Relaxed structures: H2PbAlO2F3

Biaxial strain was applied to H2PbAlO2F3 in the (001) plane. Positive strain is tensile. The atoms and the rest of the lattice relaxed, so that the only stress is the imposed one.

H2PbAlO2F3 (P-1), relaxed in PBE (Quantum ESPRESSO):
{"group": "P-1", "cell": {"a": 5.048, "b": 6.473, "c": 6.936, "alpha": 105.06, "beta": 90.64, "gamma": 107.42}, "sites": [["Al", "2i", 0.16, 0.1893, 0.6727], ["F", "2i", 0.1746, 0.4821, 0.7622], ["F", "2i", 0.4308, 0.2188, 0.8652], ["F", "2i", 0.4418, 0.2629, 0.5122], ["H", "2i", 0.2716, 0.8535, 0.143], ["H", "2i", 0.2731, 0.8237, 0.5302], ["O", "2i", 0.1, 0.8954, 0.142], ["O", "2i", 0.1057, 0.8712, 0.5539], ["Pb", "2i", 0.1996, 0.3039, 0.1936]]}

H2PbAlO2F3 (P-1), -2.4% biaxial strain in the (001) plane, relaxed in PBE (Quantum ESPRESSO):
{"group": "P-1", "cell": {"a": 4.927, "b": 6.318, "c": 7.037, "alpha": 104.27, "beta": 91.5, "gamma": 107.42}, "sites": [["Al", "2i", 0.1598, 0.1903, 0.6708], ["F", "2i", 0.1804, 0.4913, 0.7589], ["F", "2i", 0.4381, 0.2242, 0.8639], ["F", "2i", 0.4486, 0.27, 0.516], ["H", "2i", 0.2764, 0.8514, 0.147], ["H", "2i", 0.277, 0.8185, 0.5333], ["O", "2i", 0.1001, 0.8943, 0.1466], ["O", "2i", 0.1063, 0.8682, 0.5554], ["Pb", "2i", 0.2057, 0.3067, 0.192]]}

H2PbAlO2F3 (P-1), -1.2% biaxial strain in the (001) plane, relaxed in PBE (Quantum ESPRESSO):
{"group": "P-1", "cell": {"a": 4.987, "b": 6.396, "c": 6.985, "alpha": 104.7, "beta": 91.02, "gamma": 107.42}, "sites": [["Al", "2i", 0.1599, 0.1898, 0.6718], ["F", "2i", 0.1776, 0.4867, 0.7607], ["F", "2i", 0.4346, 0.2215, 0.8643], ["F", "2i", 0.4452, 0.2664, 0.5139], ["H", "2i", 0.2739, 0.8524, 0.1449], ["H", "2i", 0.2751, 0.8211, 0.5317], ["O", "2i", 0.1, 0.8948, 0.1441], ["O", "2i", 0.106, 0.8697, 0.5545], ["Pb", "2i", 0.2029, 0.3053, 0.1929]]}

H2PbAlO2F3 (P-1), +1.2% biaxial strain in the (001) plane, relaxed in PBE (Quantum ESPRESSO):
{"group": "P-1", "cell": {"a": 5.108, "b": 6.551, "c": 6.892, "alpha": 105.37, "beta": 90.34, "gamma": 107.42}, "sites": [["Al", "2i", 0.1597, 0.1887, 0.6736], ["F", "2i", 0.1711, 0.4772, 0.7634], ["F", "2i", 0.4266, 0.2166, 0.8665], ["F", "2i", 0.4381, 0.2597, 0.5109], ["H", "2i", 0.2692, 0.8547, 0.1413], ["H", "2i", 0.2713, 0.8265, 0.529], ["O", "2i", 0.1, 0.8962, 0.1401], ["O", "2i", 0.1056, 0.873, 0.5535], ["Pb", "2i", 0.1963, 0.3023, 0.1943]]}

H2PbAlO2F3 (P-1), +2.4% biaxial strain in the (001) plane, relaxed in PBE (Quantum ESPRESSO):
{"group": "P-1", "cell": {"a": 5.169, "b": 6.629, "c": 6.854, "alpha": 105.65, "beta": 90.1, "gamma": 107.42}, "sites": [["Al", "2i", 0.1593, 0.1881, 0.6744], ["F", "2i", 0.1673, 0.4725, 0.7643], ["F", "2i", 0.4222, 0.215, 0.8679], ["F", "2i", 0.4342, 0.2568, 0.5098], ["H", "2i", 0.2668, 0.8557, 0.1397], ["H", "2i", 0.2694, 0.8294, 0.5279], ["O", "2i", 0.0999, 0.8969, 0.1384], ["O", "2i", 0.1056, 0.8749, 0.5534], ["Pb", "2i", 0.1932, 0.3005, 0.1951]]}

H2PbAlO2F3 (P-1), +2.4% biaxial strain in the (001) plane, other dimensions held, relaxed in PBE (Quantum ESPRESSO):
{"group": "P-1", "cell": {"a": 5.169, "b": 6.629, "c": 6.949, "alpha": 105.41, "beta": 90.66, "gamma": 107.42}, "sites": [["Al", "2i", 0.1593, 0.189, 0.6737], ["F", "2i", 0.1647, 0.4727, 0.7612], ["F", "2i", 0.4219, 0.2168, 0.8673], ["F", "2i", 0.4338, 0.2589, 0.5126], ["H", "2i", 0.2662, 0.8552, 0.1428], ["H", "2i", 0.2685, 0.8298, 0.5299], ["O", "2i", 0.0994, 0.8966, 0.1414], ["O", "2i", 0.1052, 0.8754, 0.5545], ["Pb", "2i", 0.1941, 0.2978, 0.1946]]}
